Relaxed structures: CoCr2Se4

Films of CoCr2Se4 with (110) faces were cut to different thicknesses. Each has the bulk's composition, and bare surfaces. The in-plane lattice was held at the bulk's, and all atoms relaxed.

CoCr2Se4 (C2/m), spin-polarized, relaxed in r2SCAN:
{"group": "C2/m", "cell": {"a": 12.805, "b": 3.659, "c": 6.316, "beta": 118.82}, "sites": [["Co", "2a", 0, 0, 0], ["Cr", "4i", 0.2405, 0.5, 0.724], ["Se", "4i", 0.1187, 0, 0.4471], ["Se", "4i", 0.1293, 0.5, 0.9715]]}

The (110) surface of CoCr2Se4 (C2/m), 3.4 Å film, spin-polarized, relaxed in r2SCAN:
7
Lattice="6.3155 -0.0297 0 -3.0599 5.9152 0 0 0 15.5449" pbc="T T F"
Se 1.456 2.697 6.584
Se -1.825 5.398 6.602
Cr 0.122 4.375 7.656
Co -0.005 1.177 7.772
Cr 3.123 3.865 7.889
Se -1.246 2.871 8.943
Se 1.789 5.543 8.961

The (110) surface of CoCr2Se4 (C2/m), 3.4 Å film, spin-polarized, relaxed in PBEsol (doubtful):
7
Lattice="6.1931 0 0 -2.9738 5.6944 0 0 0 15.5449" pbc="T T F"
Se 1.515 2.613 6.645
Se -1.58 5.303 6.588
Co 0 1.136 7.772
Cr 0.062 4.012 7.77
Cr 3.157 3.955 7.775
Se 1.705 5.354 8.9
Se 4.799 2.663 8.957

The (110) surface of CoCr2Se4 (C2/m), 6.8 Å film, spin-polarized, relaxed in r2SCAN:
14
Lattice="6.3155 -0.0297 0 -3.0599 5.9152 0 0 0 18.958" pbc="T T F"
Se -2.16 5.332 6.524
Se 1.814 2.67 6.968
Cr -0.021 4.26 7.093
Co 0.11 1.238 7.871
Se 4.233 0.086 8.228
Cr 3.023 4.311 8.522
Se -1.028 3.153 8.993
Se 1.011 0.379 9.965
Cr 0.216 5.106 10.436
Se 2.066 3.416 10.73
Co -0.127 2.294 11.087
Cr 3.261 5.158 11.865
Se 4.485 0.833 11.99
Se -0.916 4.115 12.434

The (110) surface of CoCr2Se4 (C2/m), 6.8 Å film, spin-polarized, relaxed in PBEsol (doubtful):
14
Lattice="6.1931 0 0 -2.9738 5.6944 0 0 0 18.958" pbc="T T F"
Se -2.089 5.164 6.586
Se 1.821 2.545 7.059
Cr 0.016 4.068 7.249
Co 0.139 1.21 8.019
Se 4.117 0.185 8.247
Cr 2.943 4.231 8.52
Se -1.065 3.034 9.019
Se 1.065 0.375 9.939
Cr 0.276 4.872 10.438
Se 2.076 3.224 10.711
Co -0.139 2.199 10.939
Cr 3.204 5.035 11.709
Se 4.372 0.864 11.899
Se -0.885 3.939 12.372

The (110) surface of CoCr2Se4 (C2/m), 10.2 Å film, spin-polarized, relaxed in r2SCAN:
21
Lattice="6.3155 -0.0297 0 -3.0599 5.9152 0 0 0 22.371" pbc="T T F"
Se -2.153 5.366 6.471
Se 1.806 2.711 6.912
Cr -0.048 4.25 7.084
Co 0.11 1.276 7.827
Se 4.195 0.137 8.119
Cr 3.006 4.378 8.479
Se -1.045 3.185 9
Se 0.946 0.406 9.935
Cr 0.143 5.167 10.293
Se 2.061 3.621 10.702
Co -0.011 2.355 11.185
Se 4.233 1.058 11.669
Cr 3.091 5.427 12.078
Se -0.967 4.303 12.436
Se 1.023 1.524 13.371
Cr 3.287 0.302 13.892
Se 2.099 4.542 14.252
Co -0.131 3.433 14.544
Cr 0.027 0.459 15.287
Se 4.488 1.969 15.459
Se -0.929 5.258 15.9

The (110) surface of CoCr2Se4 (C2/m), 10.2 Å film, spin-polarized, relaxed in PBEsol (doubtful):
21
Lattice="6.1931 0 0 -2.9738 5.6944 0 0 0 22.371" pbc="T T F"
Se -2.062 5.122 6.594
Se 1.832 2.533 7.083
Cr 0.026 4.034 7.261
Co 0.115 1.206 7.973
Se 4.071 0.231 8.151
Cr 2.914 4.293 8.53
Se -1.035 3.035 9.102
Se 0.927 0.366 9.964
Cr 0.179 4.968 10.302
Se 2.054 3.452 10.726
Co 0 2.272 11.185
Se 4.139 1.093 11.645
Cr 3.04 5.271 12.069
Se -0.927 4.178 12.407
Se 1.035 1.509 13.269
Cr 3.279 0.252 13.841
Se 2.122 4.314 14.22
Co -0.115 3.339 14.398
Cr -0.026 0.51 15.11
Se 4.361 2.011 15.288
Se -0.911 5.117 15.777
